Computed properties of Ag3Zn3Ga2 (P-6m2)

Ag3Zn3Ga2 was derived from Ag3Cu3Ga2 (P-6m2; itself made from Cu3Sn by substitution) by replacing Cu by Zn.

The geometry is from PBEsol (GPAW, 550 eV cutoff) under symmetry constraints. Values from the machine-learned potential MACE-MPA-0 follow a separate relaxation.

Computing times, on virtual CPUs of a shared server
Method | k-points | One run
PBEsol (GPAW) | 8×8×9 | 2.6 min on 2 CPUs
MACE-MPA-0 | n/a | 1 s on 1 CPU
One run is the wall time to compute the 8-atom cell from scratch, at fixed geometry with those k-points, plus any analysis of its bands, orbitals and charges, which differs between methods.

The density of states is a broadened average over interpolated bands, and can be 20% or more from the value at the Fermi level itself.

Hexagonal, P-6m2 (No. 187), with a = 5.650 Å, c = 4.510 Å
Zn 3k (0.5003, 0.0007, 1/2)
Ga 1e (2/3, 1/3, 0), 1b (0, 0, 1/2)
Ag 3j (0.1676, 0.3353, 0)

At 0 K, MACE-MPA-0 finds no imaginary vibration in a supercell of 64 atoms.

Property | Method and value
Formation energy (eV/atom) | PBEsol gives −0.034, MACE-MPA-0 gives −0.018
Volume per atom (Å³) | PBEsol gives 15.58, MACE-MPA-0 gives 16.62
Bulk modulus (GPa) | MACE-MPA-0 gives 68
Density of states at E_F (states/eV per atom) | PBEsol gives 0.23

It has no band gap in PBEsol.